Relaxed structures: LaNi2Ge2

A uniaxial stress strained LaNi2Ge2 along [001]. Positive strain is tensile. Indices refer to the conventional cell of the ordered crystal (I4/mmm). The atoms and the rest of the lattice relaxed, so that the only stress is the imposed one.

LaNi2Ge2 (I4/mmm), -1% uniaxial strain along [001], relaxed in PBEsol (our DFT code):
{"group": "I4/mmm", "cell": {"a": 4.167, "c": 9.688}, "sites": [["Ge", "4e", 0, 0, 0.3652], ["La", "2a", 0, 0, 0], ["Ni", "4d", 0, 0.5, 0.25]]}

LaNi2Ge2 (I4/mmm), -1% uniaxial strain along [001], relaxed in LDA (VASP):
{"group": "I4/mmm", "cell": {"a": 4.146, "c": 9.6}, "sites": [["Ge", "4e", 0, 0, 0.3644], ["La", "2a", 0, 0, 0], ["Ni", "4d", 0, 0.5, 0.25]]}

LaNi2Ge2 (I4/mmm), -0.5% uniaxial strain along [001], relaxed in PBEsol (our DFT code):
{"group": "I4/mmm", "cell": {"a": 4.16, "c": 9.737}, "sites": [["Ge", "4e", 0, 0, 0.3653], ["La", "2a", 0, 0, 0], ["Ni", "4d", 0, 0.5, 0.25]]}

LaNi2Ge2 (I4/mmm), -0.5% uniaxial strain along [001], relaxed in LDA (VASP):
{"group": "I4/mmm", "cell": {"a": 4.139, "c": 9.648}, "sites": [["Ge", "4e", 0, 0, 0.3645], ["La", "2a", 0, 0, 0], ["Ni", "4d", 0, 0.5, 0.25]]}

LaNi2Ge2 (I4/mmm), +0.5% uniaxial strain along [001], relaxed in PBEsol (our DFT code):
{"group": "I4/mmm", "cell": {"a": 4.147, "c": 9.834}, "sites": [["Ge", "4e", 0, 0, 0.3654], ["La", "2a", 0, 0, 0], ["Ni", "4d", 0, 0.5, 0.25]]}

LaNi2Ge2 (I4/mmm), +0.5% uniaxial strain along [001], relaxed in LDA (VASP):
{"group": "I4/mmm", "cell": {"a": 4.126, "c": 9.745}, "sites": [["Ge", "4e", 0, 0, 0.3646], ["La", "2a", 0, 0, 0], ["Ni", "4d", 0, 0.5, 0.25]]}

LaNi2Ge2 (I4/mmm), +1% uniaxial strain along [001], relaxed in PBEsol (our DFT code):
{"group": "I4/mmm", "cell": {"a": 4.14, "c": 9.883}, "sites": [["Ge", "4e", 0, 0, 0.3654], ["La", "2a", 0, 0, 0], ["Ni", "4d", 0, 0.5, 0.25]]}

LaNi2Ge2 (I4/mmm), +1% uniaxial strain along [001], relaxed in LDA (VASP):
{"group": "I4/mmm", "cell": {"a": 4.119, "c": 9.794}, "sites": [["Ge", "4e", 0, 0, 0.3646], ["La", "2a", 0, 0, 0], ["Ni", "4d", 0, 0.5, 0.25]]}

LaNi2Ge2 (I4/mmm), +1% uniaxial strain along [001], relaxed in r2SCAN (our DFT code):
{"group": "I4/mmm", "cell": {"a": 4.171, "c": 9.996}, "sites": [["Ge", "4e", 0, 0, 0.3635], ["La", "2a", 0, 0, 0], ["Ni", "4d", 0, 0.5, 0.25]]}

LaNi2Ge2 (I4/mmm), +1% uniaxial strain along [001], other dimensions held, relaxed in PBEsol (our DFT code):
{"group": "I4/mmm", "cell": {"a": 4.153, "c": 9.883}, "sites": [["Ge", "4e", 0, 0, 0.365], ["La", "2a", 0, 0, 0], ["Ni", "4d", 0, 0.5, 0.25]]}

LaNi2Ge2 (I4/mmm), +1% uniaxial strain along [001], other dimensions held, relaxed in LDA (VASP):
{"group": "I4/mmm", "cell": {"a": 4.132, "c": 9.794}, "sites": [["Ge", "4e", 0, 0, 0.3643], ["La", "2a", 0, 0, 0], ["Ni", "4d", 0, 0.5, 0.25]]}
